Relaxed structures: CrWN2

The amount of Ta in CrWN2 was varied, by putting it in place of one W atom in cells of 32 and 16 atoms. In each cell the atoms and the lattice relaxed.

CrWN2 (Pmm2), relaxed in PBEsol (VASP):
{"group": "Pmm2", "cell": {"a": 2.74, "b": 2.774, "c": 4.767}, "sites": [["Cr", "1c", 0.5, 0, 0.0083], ["N", "1a", 0, 0, 0.6736], ["N", "1b", 0, 0.5, 0.1577], ["W", "1d", 0.5, 0.5, 0.4937]]}

Ta substituting for W in CrWN2 (Pmm2), 12.5% Ta, relaxed in PBEsol (VASP):
{"group": "Fmm2", "cell": {"a": 10.963, "b": 11.11, "c": 9.557}, "sites": [["Cr", "8c", 0, 0.1271, 0.7555], ["Cr", "8c", 0, 0.1273, 0.253], ["Cr", "16e", 0.25, 0.1246, 0.254], ["N", "8d", 0.1244, 0, 0.8286], ["N", "8d", 0.1261, 0, 0.3279], ["N", "16e", 0.1249, 0.2499, 0.8291], ["N", "16e", 0.1252, 0.1249, 0.0869], ["N", "16e", 0.126, 0.126, 0.5866], ["Ta", "4a", 0, 0, 0.498], ["W", "4a", 0, 0, 0.9971], ["W", "8b", 0.25, 0.25, 0.4974], ["W", "8c", 0, 0.2495, 0.997], ["W", "8d", 0.2497, 0, 0.9963]]}

Ta substituting for W in CrWN2 (Pmm2), 25% Ta, relaxed in PBEsol (VASP):
{"group": "Fmm2", "cell": {"a": 5.561, "b": 10.971, "c": 9.573}, "sites": [["Cr", "8b", 0.25, 0.25, 0.3711], ["Cr", "8d", 0.2496, 0, 0.3707], ["N", "8c", 0, 0.1237, 0.2963], ["N", "8c", 0, 0.1266, 0.7967], ["N", "16e", 0.2488, 0.1264, 0.0383], ["Ta", "4a", 0, 0, 0.6267], ["W", "4a", 0, 0, 0.1277], ["W", "8c", 0, 0.2498, 0.128]]}
